PbMg2SeTe2 (Cm)

PbMg2SeTe2 was modelled from PbCd2SeTe2 (Cm; itself made from CdTe by substitution) by replacing Cd by Mg.

Our DFT code relaxed the cell in r2SCAN, with our DFT code's soft PAW datasets, plane waves to 500 eV, Gaussian smearing of 0.02 eV. That geometry also served for the hybrid HSE06@PBE (GPAW). A copy was also relaxed with PBEsol (our DFT code).

Computing times, on virtual CPUs of a shared Intel Xeon (Granite Rapids) server
Method | k-points | One run
r2SCAN (our DFT code) | 5×5×2 | 3 min on 2 CPUs
PBEsol (our DFT code) | 5×5×2 | 2.7 min on 2 CPUs
r2SCAN+rVV10 (VASP) | 5×5×2 | not given
HSE06@PBE (GPAW) | 3×3×1 | not given
One run is the wall time to compute the 12-atom cell from scratch, at fixed geometry with those k-points, plus any analysis of its bands, orbitals and charges, which differs between methods.

Spin-orbit coupling is left out of the properties listed below, though the crystal holds Pb and Te.

The crystal is monoclinic, Cm (No. 8), with a = 16.324 Å, b = 4.601 Å, c = 11.042 Å, β = 97.4°. Its sites are Se 2a (0.5096, 0, 0.1155), 2a (0.2042, 0, 0.5076); Mg 2a (0.7796, 0, 0.5609), 2a (0.4043, 0, 0.2746), 2a (0.4327, 0, 0.8894), 2a (0.0664, 0, 0.5970); Te 2a (0.2520, 0, 0.1316), 2a (0.8414, 0, 0.8152), 2a (0.9199, 0, 0.4223), 2a (0.5510, 0, 0.7291); Pb 2a (0.0954, 0, 0.2502), 2a (0.6936, 0, 0.9566).

Property | r2SCAN | HSE06@PBE | PBEsol
Band gap (eV) | 1.50 | 1.72 | 1.19
Formation energy (eV/atom) | −0.881 | n/a | −0.675
Volume per atom (Å³) | 34.27 | n/a | 33.40
Harmonic-mean electron mass (m_e) | 0.587 | n/a | n/a
Harmonic-mean hole mass (m_e) | 0.77 | n/a | n/a
Long-wavelength refractive index | 2.51 | n/a | 2.72

In r2SCAN the gap is indirect; the valence edge is mainly Te p; the conduction edge is mainly Pb p. Local-orbital PBEsol in the program CP2K has no result, as it failed a test of convergence.

At 0 K, r2SCAN finds a vibration that is very soft or unstable.